Relaxed structures: Ca6Pd2Ge

One point defect at a time was put into Ca6Pd2Ge: Pd vacancy; Ca-on-Pd antisite; C interstitial. The perfect cell has 27 atoms. Its lattice was held, and the atoms relaxed.

Ca6Pd2Ge (P31m), relaxed in PBEsol:
{"group": "P31m", "cell": {"a": 7.755, "c": 4.614}, "sites": [["Ca", "3c", 0, 0.4116, 0.4999], ["Ca", "3c", 0, 0.7406, 0.9998], ["Ge", "1a", 0, 0, 0.4999], ["Pd", "2b", "1/3", "2/3", 0.0004]]}

A neutral Pd vacancy in Ca6Pd2Ge (P31m), 27-atom cell, relaxed in PBEsol:
{"group": "R3", "cell": {"a": 13.433, "c": 13.843}, "sites": [["Ca", "9b", 0.0681, 0.8549, 0.6775], ["Ca", "9b", 0.0791, 0.8321, 0.9972], ["Ca", "9b", 0.0825, 0.5764, 0.991], ["Ca", "9b", 0.1733, 0.4405, 0.5207], ["Ca", "9b", 0.1928, 0.4658, 0.15], ["Ca", "9b", 0.1974, 0.4688, 0.8262], ["Ge", "9b", 0.0051, 0.6784, 0.4989], ["Pd", "3a", 0, 0, 0.3275], ["Pd", "3a", 0, 0, 0.9954], ["Pd", "9b", 0.0034, 0.3263, 0.6754]]}

A neutral Ca-on-Pd antisite in Ca6Pd2Ge (P31m), 27-atom cell, relaxed in PBEsol:
{"group": "R3", "cell": {"a": 13.433, "c": 13.843}, "sites": [["Ca", "3a", 0, 0, 0.6343], ["Ca", "9b", 0.0658, 0.5814, 0.3302], ["Ca", "9b", 0.073, 0.8518, 0.3471], ["Ca", "9b", 0.0846, 0.5728, 0.6509], ["Ca", "9b", 0.1623, 0.4255, 0.1707], ["Ca", "9b", 0.1899, 0.0579, 0.1515], ["Ca", "9b", 0.1901, 0.4607, 0.4957], ["Ge", "9b", 0.0047, 0.6869, 0.1653], ["Pd", "3a", 0, 0, 0.433], ["Pd", "3a", 0, 0, 0.9833], ["Pd", "9b", 0.0003, 0.3263, 0.6716]]}

A neutral C interstitial in Ca6Pd2Ge (P31m), 27-atom cell, relaxed in PBEsol:
{"group": "R3", "cell": {"a": 13.433, "c": 13.843}, "sites": [["C", "3a", 0, 0, 0.9477], ["Ca", "9b", 0.0695, 0.8639, 0.0098], ["Ca", "9b", 0.0808, 0.8302, 0.3271], ["Ca", "9b", 0.0824, 0.5748, 0.3188], ["Ca", "9b", 0.1711, 0.4357, 0.8518], ["Ca", "9b", 0.1749, 0.0539, 0.8266], ["Ca", "9b", 0.1974, 0.0626, 0.4876], ["Ge", "9b", 0.0039, 0.6836, 0.8289], ["Pd", "3a", 0, 0, 0.1135], ["Pd", "3a", 0, 0, 0.3136], ["Pd", "3a", 0, 0, 0.6418], ["Pd", "9b", 0.0019, 0.3346, 0.0105]]}
